Relaxed structures: Cs2CeBr6

In Cs2CeBr6, a fraction x of the Br atoms was replaced by I. Every composition used one cell of 9 atoms with 6 of these sites, and the atoms and the lattice relaxed.

Cs2CeBr6 (P-3m1), relaxed in r2SCAN (VASP):
{"group": "P-3m1", "cell": {"a": 7.874, "c": 6.426}, "sites": [["Br", "6i", 0.1692, 0.3385, 0.7578], ["Ce", "1a", 0, 0, 0], ["Cs", "2d", "1/3", "2/3", 0.2562]]}

Cs2CeBr6 (P-3m1), relaxed in SOGGA (VASP):
{"group": "P-3m1", "cell": {"a": 7.71, "c": 6.307}, "sites": [["Br", "6i", 0.1706, 0.3412, 0.7552], ["Ce", "1a", 0, 0, 0], ["Cs", "2d", "1/3", "2/3", 0.2507]]}

Cs2CeIBr5 (Cm), relaxed in PBEsol (GPAW):
{"group": "Cm", "cell": {"a": 13.686, "b": 7.813, "c": 6.417, "beta": 90.75}, "sites": [["Br", "2a", 0.1731, 0, 0.7593], ["Br", "4b", 0.0834, 0.2528, 0.2426], ["Br", "4b", 0.4178, 0.2443, 0.7552], ["Ce", "2a", 0.0044, 0, 0.9912], ["Cs", "2a", 0.1595, 0.5, 0.7508], ["Cs", "2a", 0.3358, 0, 0.2486], ["I", "2a", 0.3247, 0.5, 0.2544]]}

Cs2CeIBr5 (Cm), relaxed in SOGGA (VASP):
{"group": "Cm", "cell": {"a": 13.605, "b": 7.774, "c": 6.395, "beta": 90.72}, "sites": [["Br", "2a", 0.1732, 0, 0.7586], ["Br", "4b", 0.0835, 0.2529, 0.2425], ["Br", "4b", 0.4174, 0.2443, 0.7554], ["Ce", "2a", 0.0044, 0, 0.991], ["Cs", "2a", 0.1599, 0.5, 0.7519], ["Cs", "2a", 0.3359, 0, 0.2477], ["I", "2a", 0.3248, 0.5, 0.255]]}

Cs2CeIBr5 (Cm), relaxed in HSE06 (VASP):
{"group": "Cm", "cell": {"a": 14.06, "b": 7.994, "c": 6.661, "beta": 90.32}, "sites": [["Br", "2a", 0.1687, 0, 0.7693], ["Br", "4b", 0.0806, 0.2467, 0.2338], ["Br", "4b", 0.4215, 0.2505, 0.7644], ["Ce", "2a", 0.004, 0, 0.9931], ["Cs", "2a", 0.1609, 0.5, 0.7515], ["Cs", "2a", 0.3358, 0, 0.2441], ["I", "2a", 0.3264, 0.5, 0.2454]]}

Cs2CeI3Br3 (P1), relaxed in PBEsol (GPAW):
9
Lattice="7.9703 -0.0622 0.0857 -4.0388 7.0595 -0.0196 0.0722 0.0229 6.6011" pbc="T T T"
Ce 7.917 -0.031 0.146
Br 1.995 1.085 1.57
Cs -0.039 4.767 1.581
Br 5.938 1.12 1.688
I 3.883 4.499 1.752
I 0.124 2.499 4.923
I -1.918 5.869 4.893
Cs 4.09 2.243 5.08
Br 1.994 5.967 5.122

Cs2CeI3Br3 (P1), relaxed in SOGGA (VASP):
9
Lattice="7.9229 -0.0769 0.051 -4.0281 7.024 -0.0165 0.0433 0.0091 6.5591" pbc="T T T"
Ce 7.872 -0.045 0.112
Br 2.007 1.038 1.568
Br 5.922 1.138 1.645
Cs -0.071 4.742 1.566
I 3.814 4.46 1.707
I 0.127 2.475 4.893
I -1.963 5.801 4.861
Cs 4.044 2.198 5.021
Br 1.925 5.94 5.052

Cs2CeI3Br3 (P1), relaxed in HSE06 (VASP) (doubtful: this method may have relaxed the cell to another structure than the given one):
9
Lattice="8.209 -0.0108 0.478 -4.1133 7.2456 -0.038 0.3963 0.1926 6.9938" pbc="T T T"
Ce 8.171 0.025 0.535
Br 2.066 0.972 1.547
Cs -0.125 4.805 1.663
Br 6.315 1.327 2.102
I 3.908 4.751 2.151
I -1.728 6.126 5.232
I 0.569 2.677 5.305
Cs 4.593 2.521 5.74
Br 2.408 6.495 5.939

Cs2CeI5Br (Cm), relaxed in PBEsol (GPAW):
{"group": "Cm", "cell": {"a": 14.09, "b": 8.25, "c": 6.763, "beta": 91.71}, "sites": [["Br", "2a", 0.3355, 0.5, 0.2265], ["Ce", "2a", 0.4962, 0.5, 0.0069], ["Cs", "2a", 0.1655, 0.5, 0.7705], ["Cs", "2a", 0.3353, 0, 0.238], ["I", "2a", 0.1673, 0, 0.7559], ["I", "4b", 0.0894, 0.2585, 0.257], ["I", "4b", 0.4106, 0.2434, 0.7441]]}

Cs2CeI5Br (Cm), relaxed in SOGGA (VASP):
{"group": "Cm", "cell": {"a": 13.981, "b": 8.189, "c": 6.712, "beta": 90.88}, "sites": [["Br", "2a", 0.3345, 0.5, 0.232], ["Ce", "2a", 0.496, 0.5, 0.0076], ["Cs", "2a", 0.1666, 0.5, 0.7675], ["Cs", "2a", 0.334, 0, 0.2384], ["I", "2a", 0.168, 0, 0.7517], ["I", "4b", 0.0891, 0.2588, 0.2563], ["I", "4b", 0.4113, 0.2429, 0.7451]]}

Cs2CeI5Br (Cm), relaxed in HSE06 (VASP) (doubtful: this method may have relaxed the cell to another structure than the given one):
{"group": "Cm", "cell": {"a": 14.556, "b": 8.456, "c": 7.162, "beta": 95.01}, "sites": [["Br", "2a", 0.3443, 0.5, 0.2013], ["Ce", "2a", 0.4969, 0.5, 0.0039], ["Cs", "2a", 0.1601, 0.5, 0.7846], ["Cs", "2a", 0.3405, 0, 0.2301], ["I", "2a", 0.1606, 0, 0.7794], ["I", "4b", 0.0894, 0.2523, 0.2496], ["I", "4b", 0.4094, 0.2489, 0.7508]]}

Cs2CeI6 (P-3m1), relaxed in r2SCAN (VASP):
{"group": "P-3m1", "cell": {"a": 8.451, "c": 6.974}, "sites": [["Ce", "1a", 0, 0, 0], ["Cs", "2d", "1/3", "2/3", 0.2418], ["I", "6i", 0.1697, 0.3395, 0.7537]]}

Cs2CeI6 (P-3m1), relaxed in SOGGA (VASP):
{"group": "P-3m1", "cell": {"a": 8.197, "c": 6.762}, "sites": [["Ce", "1a", 0, 0, 0], ["Cs", "2d", "1/3", "2/3", 0.2367], ["I", "6i", 0.1715, 0.343, 0.7473]]}
